Relaxed structures: In4Al2P3As3

Biaxial strain was applied to In4Al2P3As3 in the (001) plane. Positive strain is tensile. Indices refer to the conventional cell of the ordered crystal (Pmm2). On the tetragonal axes of the simpler crystal in which P and As aren't told apart, (001) is of the type {001}. The atoms and the rest of the lattice relaxed, so that the only stress is the imposed one.

In4Al2P3As3 (Pmm2), -1% biaxial strain in the (001) plane, relaxed in PBEsol (VASP):
{"group": "Pmm2", "cell": {"a": 4.082, "b": 4.1, "c": 17.698}, "sites": [["Al", "1b", 0, 0.5, 0.2495], ["Al", "1b", 0, 0.5, 0.5745], ["As", "1a", 0, 0, 0.3264], ["As", "1a", 0, 0, 0.6515], ["As", "1d", 0.5, 0.5, 0.8329], ["In", "1b", 0, 0.5, 0.9236], ["In", "1c", 0.5, 0, 0.0926], ["In", "1c", 0.5, 0, 0.4176], ["In", "1c", 0.5, 0, 0.7429], ["P", "1a", 0, 0, 0.0079], ["P", "1d", 0.5, 0.5, 0.1778], ["P", "1d", 0.5, 0.5, 0.5028]]}

In4Al2P3As3 (Pmm2), -2% biaxial strain in the (001) plane, relaxed in PBEsol (VASP):
{"group": "Pmm2", "cell": {"a": 4.041, "b": 4.059, "c": 17.887}, "sites": [["Al", "1b", 0, 0.5, 0.2495], ["Al", "1b", 0, 0.5, 0.5746], ["As", "1a", 0, 0, 0.3265], ["As", "1a", 0, 0, 0.6517], ["As", "1d", 0.5, 0.5, 0.833], ["In", "1b", 0, 0.5, 0.9235], ["In", "1c", 0.5, 0, 0.0924], ["In", "1c", 0.5, 0, 0.4176], ["In", "1c", 0.5, 0, 0.743], ["P", "1a", 0, 0, 0.0077], ["P", "1d", 0.5, 0.5, 0.1777], ["P", "1d", 0.5, 0.5, 0.5028]]}

In4Al2P3As3 (Pmm2), -3% biaxial strain in the (001) plane, relaxed in PBEsol (VASP):
{"group": "Pmm2", "cell": {"a": 4.0, "b": 4.017, "c": 18.074}, "sites": [["Al", "1b", 0, 0.5, 0.2495], ["Al", "1b", 0, 0.5, 0.5747], ["As", "1a", 0, 0, 0.3266], ["As", "1a", 0, 0, 0.6519], ["As", "1d", 0.5, 0.5, 0.833], ["In", "1b", 0, 0.5, 0.9234], ["In", "1c", 0.5, 0, 0.0923], ["In", "1c", 0.5, 0, 0.4176], ["In", "1c", 0.5, 0, 0.7431], ["P", "1a", 0, 0, 0.0076], ["P", "1d", 0.5, 0.5, 0.1775], ["P", "1d", 0.5, 0.5, 0.5027]]}

In4Al2P3As3 (Pmm2), -3% biaxial strain in the (001) plane, other dimensions held, relaxed in PBEsol (VASP):
{"group": "Pmm2", "cell": {"a": 4.0, "b": 4.017, "c": 17.505}, "sites": [["Al", "1b", 0, 0.5, 0.2495], ["Al", "1b", 0, 0.5, 0.5744], ["As", "1a", 0, 0, 0.3263], ["As", "1a", 0, 0, 0.6513], ["As", "1d", 0.5, 0.5, 0.8328], ["In", "1b", 0, 0.5, 0.9236], ["In", "1c", 0.5, 0, 0.0927], ["In", "1c", 0.5, 0, 0.4177], ["In", "1c", 0.5, 0, 0.7427], ["P", "1a", 0, 0, 0.0079], ["P", "1d", 0.5, 0.5, 0.178], ["P", "1d", 0.5, 0.5, 0.5029]]}
